Relaxed structures: MgGeN2

In MgGeN2, one Mg atom in 8 was replaced by V, Se or Pt. All runs used one cell of 32 atoms, in which the atoms and the lattice relaxed.

MgGeN2 (Pna21), relaxed in vdW-DF3-opt1 (Quantum ESPRESSO):
{"group": "Pna2_1", "cell": {"a": 5.51, "b": 6.621, "c": 5.188}, "sites": [["Ge", "4a", 0.0738, 0.8742, 0.0077], ["Mg", "4a", 0.0846, 0.3767, 0.0006], ["N", "4a", 0.0607, 0.8923, 0.3683], ["N", "4a", 0.0996, 0.3572, 0.4046]]}

V substituting for Mg in MgGeN2 (Pna21), 1 in 8, spin-polarized, relaxed in HSE06 (our DFT code):
32
Lattice="-5.4802 0.0043 -5.1411 5.4807 -0.0096 -5.1416 0.0085 -6.668 -5.1448" pbc="T T T"
N 0.555 -5.699 -13.368
Ge -0.387 -4.183 -12.818
N -3.028 -5.976 -10.968
N 2.432 -5.973 -10.965
N -0.308 -4.072 -10.958
Mg 0.472 -5.851 -10.255
Mg -2.284 -4.165 -10.287
Mg 3.191 -4.156 -10.285
Ge 0.412 -2.521 -10.248
N 0.335 -2.633 -8.395
N -2.411 -0.706 -8.397
N -2.189 -4.298 -8.192
N 3.296 -4.303 -8.188
N 0.548 -5.708 -8.113
Ge -3.142 -5.829 -7.689
Ge 2.367 -5.837 -7.673
Ge -0.408 -4.152 -7.673
Mg -3.194 -2.509 -7.717
Mg 2.286 -2.518 -7.712
Mg -0.441 -0.816 -7.732
N -0.34 -3.973 -5.822
N -3.28 -2.371 -5.622
N 2.194 -2.377 -5.617
N 4.927 -1.036 -5.633
N -0.537 -0.943 -5.609
V 0.423 -5.825 -5.258
Ge 0.408 -2.466 -5.092
Ge 3.146 -0.857 -5.108
Ge -2.337 -0.844 -5.097
N 0.328 -2.626 -3.243
N -2.418 -0.706 -3.245
Mg -0.469 -0.844 -2.574

V substituting for Mg in MgGeN2 (Pna21), 1 in 8, spin-polarized, relaxed in PBEsol (our DFT code):
32
Lattice="-5.4935 0.0058 -5.149 5.4948 -0.0162 -5.1504 0.0138 -6.6794 -5.1563" pbc="T T T"
N 0.561 -5.708 -13.459
Ge -0.386 -4.195 -12.849
N -3.082 -5.997 -10.968
N 2.42 -5.984 -10.99
N -0.317 -4.091 -10.978
Mg 0.47 -5.867 -10.266
Mg -2.293 -4.175 -10.304
Mg 3.207 -4.186 -10.3
Ge 0.418 -2.529 -10.264
N 0.34 -2.637 -8.4
N -2.418 -0.712 -8.403
N -2.192 -4.3 -8.208
N 3.299 -4.311 -8.2
N 0.55 -5.727 -8.136
Mg -0.438 -0.814 -7.766
Ge 2.371 -5.853 -7.685
Ge -3.147 -5.84 -7.713
Ge -0.405 -4.169 -7.685
Mg -3.198 -2.516 -7.729
Mg 2.295 -2.528 -7.723
N -0.313 -4.019 -5.812
N -3.28 -2.393 -5.633
N 2.218 -2.387 -5.627
N 4.975 -0.99 -5.621
N -0.535 -0.945 -5.642
V 0.437 -5.817 -5.271
Ge 0.42 -2.468 -5.099
Ge -2.341 -0.858 -5.105
Ge 3.161 -0.848 -5.116
N 0.329 -2.619 -3.241
N -2.415 -0.714 -3.243
Mg -0.466 -0.838 -2.563

V substituting for Mg in MgGeN2 (Pna21), 1 in 8, spin-polarized, relaxed in r2SCAN (our DFT code):
32
Lattice="-5.4847 0.0059 -5.1465 5.4842 -0.0101 -5.146 0.0092 -6.677 -5.1489" pbc="T T T"
N 0.554 -5.709 -13.396
Ge -0.387 -4.19 -12.832
N -3.037 -5.983 -10.971
N 2.431 -5.979 -10.973
N -0.31 -4.083 -10.967
Mg 0.473 -5.859 -10.259
Mg -2.288 -4.169 -10.297
Mg 3.193 -4.164 -10.293
Ge 0.411 -2.525 -10.257
N 0.336 -2.634 -8.4
N -2.414 -0.708 -8.401
N -2.193 -4.3 -8.202
N 3.295 -4.307 -8.196
N 0.546 -5.719 -8.117
Ge -3.144 -5.837 -7.697
Ge 2.369 -5.846 -7.676
Ge -0.41 -4.156 -7.679
Mg -3.197 -2.512 -7.725
Mg 2.288 -2.522 -7.719
Mg -0.441 -0.815 -7.744
N -0.339 -3.98 -5.824
N -3.281 -2.378 -5.629
N 2.2 -2.382 -5.623
N 4.938 -1.031 -5.636
N -0.534 -0.939 -5.619
V 0.421 -5.824 -5.275
Ge 0.41 -2.466 -5.095
Ge 3.15 -0.856 -5.111
Ge -2.339 -0.846 -5.101
N 0.327 -2.627 -3.242
N -2.418 -0.709 -3.245
Mg -0.469 -0.844 -2.572

Pt substituting for Mg in MgGeN2 (Pna21), 1 in 8, relaxed in HSE06 (our DFT code):
32
Lattice="-5.4461 -0.004 -5.0636 5.5092 0.003 -5.1304 0.0275 -6.7414 -5.0972" pbc="T T T"
N 0.546 -5.754 -13.354
Ge -0.353 -4.208 -12.727
N 2.391 -6.053 -10.93
N -2.709 -6.013 -10.875
N -0.214 -4.114 -10.871
Mg 3.283 -4.259 -10.241
Mg -2.207 -4.195 -10.184
Ge 0.517 -2.579 -10.16
Mg 0.468 -5.922 -10.149
N 0.374 -2.666 -8.314
N -2.4 -0.702 -8.317
N 3.298 -4.319 -8.15
N -2.155 -4.347 -8.083
N 0.561 -5.776 -7.935
Ge -3.122 -5.901 -7.66
Mg 2.33 -2.529 -7.665
Mg -0.422 -0.825 -7.674
Ge 2.432 -5.88 -7.581
Ge -0.364 -4.18 -7.582
Mg -3.138 -2.535 -7.626
N -0.261 -3.951 -5.739
N 2.265 -2.389 -5.568
N 4.965 -1.095 -5.573
N -3.214 -2.407 -5.541
N -0.467 -0.978 -5.545
Pt 0.16 -5.904 -5.242
Ge -2.279 -0.858 -5.053
Ge 3.163 -0.83 -5.09
Ge 0.492 -2.462 -5.029
N 0.349 -2.66 -3.189
N -2.401 -0.715 -3.201
Mg -0.447 -0.871 -2.536

Pt substituting for Mg in MgGeN2 (Pna21), 1 in 8, relaxed in PBEsol (our DFT code):
32
Lattice="-5.448 -0.0112 -5.0809 5.5184 0.0032 -5.1558 0.0267 -6.7636 -5.1232" pbc="T T T"
N 0.553 -5.777 -13.401
Ge -0.348 -4.22 -12.779
N 2.393 -6.069 -10.982
N -2.746 -6.035 -10.915
N -0.224 -4.136 -10.915
Mg 3.3 -4.288 -10.283
Mg 0.465 -5.948 -10.207
Mg -2.217 -4.213 -10.224
Ge 0.525 -2.601 -10.202
N 0.378 -2.671 -8.345
N -2.396 -0.717 -8.343
N 3.299 -4.327 -8.189
N -2.149 -4.359 -8.121
N 0.572 -5.796 -8.027
Ge -3.115 -5.921 -7.693
Mg -3.131 -2.551 -7.655
Mg 2.34 -2.535 -7.696
Mg -0.413 -0.83 -7.709
Ge 2.434 -5.899 -7.623
Ge -0.348 -4.206 -7.618
N -0.242 -3.989 -5.759
N -3.208 -2.433 -5.564
N 2.274 -2.395 -5.597
N 4.982 -1.092 -5.604
N -0.473 -0.983 -5.583
Pt 0.144 -5.945 -5.239
Ge 0.493 -2.471 -5.055
Ge -2.291 -0.866 -5.074
Ge 3.172 -0.826 -5.109
N 0.35 -2.66 -3.203
N -2.397 -0.723 -3.211
Mg -0.433 -0.86 -2.551

Pt substituting for Mg in MgGeN2 (Pna21), 1 in 8, relaxed in r2SCAN (our DFT code):
32
Lattice="-5.4518 -0.0125 -5.0827 5.5212 0.0029 -5.1566 0.0256 -6.7458 -5.1256" pbc="T T T"
N 0.558 -5.76 -13.381
Ge -0.351 -4.207 -12.776
N 2.4 -6.058 -10.985
N -2.731 -6.022 -10.933
N -0.222 -4.122 -10.918
Mg 3.3 -4.272 -10.284
Mg 0.473 -5.931 -10.214
Mg -2.214 -4.208 -10.23
Ge 0.523 -2.593 -10.204
N 0.379 -2.666 -8.351
N -2.396 -0.718 -8.351
N 3.306 -4.316 -8.192
N -2.148 -4.351 -8.125
N 0.576 -5.778 -8.036
Ge -3.114 -5.907 -7.69
Mg -3.138 -2.547 -7.656
Mg 2.337 -2.529 -7.701
Mg -0.42 -0.832 -7.704
Ge 2.435 -5.884 -7.628
Ge -0.349 -4.195 -7.625
N -0.256 -3.966 -5.77
N -3.217 -2.421 -5.567
N 2.266 -2.393 -5.601
N 4.969 -1.102 -5.613
N -0.472 -0.982 -5.578
Pt 0.128 -5.929 -5.22
Ge 0.491 -2.468 -5.056
Ge -2.288 -0.861 -5.076
Ge 3.166 -0.834 -5.109
N 0.353 -2.656 -3.208
N -2.398 -0.719 -3.217
Mg -0.435 -0.858 -2.559

Pt substituting for Mg in MgGeN2 (Pna21), 1 in 8, relaxed in vdW-DF3-opt1 (Quantum ESPRESSO):
32
Lattice="-5.4594 -0.0122 -5.0941 5.5291 0.005 -5.1682 0.0245 -6.7633 -5.1355" pbc="T T T"
N 0.548 -5.783 -13.425
Ge -0.352 -4.218 -12.805
N 2.397 -6.063 -11.003
N -2.752 -6.03 -10.945
N -0.23 -4.141 -10.934
Mg 3.303 -4.283 -10.305
Mg 0.469 -5.946 -10.229
Mg -2.222 -4.215 -10.247
Ge 0.526 -2.601 -10.227
N 0.384 -2.662 -8.363
N -2.395 -0.725 -8.362
N 3.303 -4.319 -8.215
N 0.569 -5.799 -8.053
N -2.159 -4.353 -8.148
Ge -3.124 -5.922 -7.709
Mg -3.14 -2.552 -7.671
Mg 2.343 -2.533 -7.713
Mg -0.416 -0.831 -7.721
Ge 2.438 -5.898 -7.644
Ge -0.353 -4.202 -7.639
N -0.26 -3.982 -5.774
N -3.213 -2.439 -5.585
N 2.277 -2.404 -5.618
N 4.988 -1.097 -5.631
N -0.47 -0.974 -5.6
Pt 0.14 -5.945 -5.253
Ge 0.492 -2.47 -5.068
Ge -2.295 -0.866 -5.087
Ge 3.177 -0.832 -5.122
N 0.355 -2.656 -3.208
N -2.397 -0.728 -3.217
Mg -0.435 -0.859 -2.556
